Orthorhombic Fe2NiCu2 from first principles

Fe2NiCu2 was derived from Co2NiCu2 (Immm; itself made from Co by substitution) by replacing Co by Fe.

The geometry is from PBEsol (VASP, 500 eV cutoff) under symmetry constraints. Values from the machine-learned potential SevenNet-0 follow a separate relaxation.

Computing times, on virtual CPUs of a shared Intel Xeon server
Method | k-points | One run
PBEsol (VASP) | 15×15×15 | 3 min on 8 CPUs
SevenNet-0 | n/a | under 1 s on 1 CPU
One run is the wall time to compute the 5-atom cell from scratch, at fixed geometry with those k-points, plus any analysis of its bands, orbitals and charges, which differs between methods.

The density of states is a broadened average over interpolated bands, and can be 20% or more from the value at the Fermi level itself. Bulk Fe2NiCu2 was computed with parallel spins. At its relaxed geometry under PBEsol, one antiparallel start ends about 135 meV per magnetic atom higher, and no other order was tried.

Property | Method and value
Formation energy (eV/atom) | PBEsol gives 0.102, SevenNet-0 gives 0.062
Spin moment per atom (μB) | PBEsol gives 1.09
Volume per atom (Å³) | PBEsol gives 11.11, SevenNet-0 gives 11.45
Bulk modulus (GPa) | SevenNet-0 gives 156
Density of states at E_F (states/eV per atom) | PBEsol gives 0.74

It has no band gap in PBEsol, and the states at the Fermi level are mainly Fe d and Ni d.

At 0 K, SevenNet-0 finds no imaginary vibration in a supercell of 80 atoms. In PBEsol it is unstable against its elements.

{"space_group": "Immm (No. 71)", "abc_angstrom": [2.472, 3.588, 12.527], "angles": [90, 90, 90], "sites": [["Fe", "4i", 0, 0, 0.3009], ["Ni", "2c", 0, 0, 0.5], ["Cu", "4i", 0, 0, 0.0977]]}